Ga4Al3Sb3As4 (Imm2)

Ga4Al3Sb3As4 was derived from Ga4Al3P3As4 (Imm2; itself made from GaAs by substitution) by replacing P by Sb.

Method
We optimised the atoms and lattice with plane-wave r2SCAN in VASP, keeping the symmetry. We then ran the hybrid HSE06 (VASP) on the result. For comparison we relaxed it with PBEsol (VASP).

Computing times, on virtual CPUs of a shared Intel Xeon server
Method | k-points | One run
r2SCAN (VASP) | 6×6×6 | 3.9 min on 8 CPUs
PBEsol (VASP) | 6×6×6 | 3.2 min on 4 CPUs
revTPSS (VASP) | 6×6×6 | 20 min on 4 CPUs
TM (VASP) | 6×6×6 | 11 min on 4 CPUs
HSE12 (VASP) | 4×4×4 | 29 min on 16 CPUs
HSE06 (VASP) | 4×4×4 | 40 min on 16 CPUs
One run is the wall time to compute the 14-atom cell from scratch, at fixed geometry with those k-points, plus any analysis of its bands, orbitals and charges, which differs between methods.

Spin-orbit coupling is left out of the properties listed below, though the crystal holds Sb.

Structure
data_Ga4Al3Sb3As4
_symmetry_space_group_name_H-M 'Imm2'
_symmetry_Int_Tables_number 44
_cell_length_a 4.164
_cell_length_b 4.166
_cell_length_c 41.025
_cell_angle_alpha 90
_cell_angle_beta 90
_cell_angle_gamma 90
loop_
_atom_site_label
_atom_site_fract_x
_atom_site_fract_y
_atom_site_fract_z
Al1 0 0 0.4303
Al2 0 0 0.2858
Al3 0 0 0.7187
Sb1 0.5 0 0.325
Sb2 0.5 0 0.1795
Sb3 0 0.5 0.1024
Ga1 0 0 0.9969
Ga2 0 0 0.8635
Ga3 0 0 0.1409
Ga4 0 0 0.5638
As1 0 0.5 0.3972
As2 0 0.5 0.2522
As3 0.5 0 0.0304
As4 0.5 0 0.4634

Properties
Property | Method and value
Band gap (eV) | r2SCAN gives 0.69, HSE06 gives 1.04, PBEsol gives 0.28
Formation energy (eV/atom) | r2SCAN gives −0.377, PBEsol gives −0.232
Volume per atom (Å³) | r2SCAN gives 25.41, PBEsol gives 25.30
Harmonic-mean electron mass (m_e) | r2SCAN gives 0.077
Harmonic-mean hole mass (m_e) | r2SCAN gives 0.15

In r2SCAN the gap is direct; the valence edge is mainly Sb p and As p; the conduction edge is mainly Ga s and As s. G0W0@r2SCAN in the program VASP has no result, as it failed a test of convergence.

Stability
At 0 K, the machine-learned potential SevenNet-0 finds no imaginary vibration in a supercell of 56 atoms.